Computed properties of Ti2NiAl9 (P-1)

This crystal was built from NiAl3 (C2/m; itself made from Al by substitution) by replacing 66.7% of the Ni by Ti in an ordered pattern.

Method
The DFT code relaxed the cell in PBEsol, with the DFT code's soft PAW datasets, plane waves to 420 eV, Gaussian smearing of 0.1 eV. A copy was also relaxed with the hybrid HSE06 and the machine-learned potential PET-OMat-S.

Computing times, on virtual CPUs of a shared AMD EPYC server
Method | k-points | One run
PBEsol | 7×6×5 | 75 s on 1 CPU
r2SCAN | 7×6×5 | 61 s on 1 CPU
HSE06 | 7×6×5 | 86 s on 4 CPUs
PET-OMat-S | n/a | under 1 s on 1 CPU
PBEsol+DMFT (w2dynamics) | 6×6×6 | not given
One run is the wall time to compute the 12-atom cell from scratch, at fixed geometry with those k-points, plus any analysis of its bands, orbitals and charges, which differs between methods. DMFT's k-points and times are for primitive cells, which can have fewer atoms, and one run covers its bands and all the iterations of its loop.

A machine-learned potential finds that this structure, once disturbed, distorts and gains at least 13 meV per atom. The properties listed below are for a state with no moment on Ni. HSE06 tends to make a metal's bands too wide and its moments too large, so a GGA is often nearer to measurement. The density of states is a broadened average over interpolated bands, and can be 20% or more from the value at the Fermi level itself.

Structure
The crystal is triclinic (P-1). Its primitive cell in POSCAR format:
Ti2NiAl9
1.0
-1.333 -3.0683 4.3249
3.382 1.4901 4.0265
-4.7506 4.5967 0.2592
Al Ti Ni
9 2 1
Direct
0.7497 0.9666 0.5003
0.013 0.6559 0.1825
0.5003 0.324 0.8338
0.987 0.3441 0.8175
0.2503 0.0334 0.4997
0.4997 0.676 0.1662
0.5 0.5 0.5
0.8624 0.1849 0.1734
0.1376 0.8151 0.8266
0.3625 0.1862 0.1569
0.6375 0.8138 0.8431
0 0.5 0.5

Properties
Property | Method and value
Formation energy (eV/atom) | PBEsol gives −0.246, HSE06 gives −0.263, PET-OMat-S gives −0.251
Volume per atom (Å³) | PBEsol gives 15.28, HSE06 gives 15.42, PET-OMat-S gives 15.64
Bulk modulus (GPa) | PBEsol gives 103, PET-OMat-S gives 96
Density of states within 0.4 eV of E_F (states/eV per atom) | PBEsol gives 0.48, HSE06 gives 0.34

It has no band gap in PBEsol. It has none in HSE06 either. The force field MEAM has no result, as it relaxes the crystal to another structure. Dynamical mean-field theory (PBEsol+DMFT in w2dynamics; U = 8.5 eV and J = 0.93 eV on Ni d; U = 3.7 eV and J = 0.57 eV on Ti d) describes the paramagnet at 600 K. Such results depend on U and J. The paramagnet is a Fermi liquid. It has a mass enhancement of 1.1 and no large unscreened d moment.

Stability
At 0 K, PBEsol finds it unstable, with imaginary vibration at the zone centre (down to 66i cm⁻¹).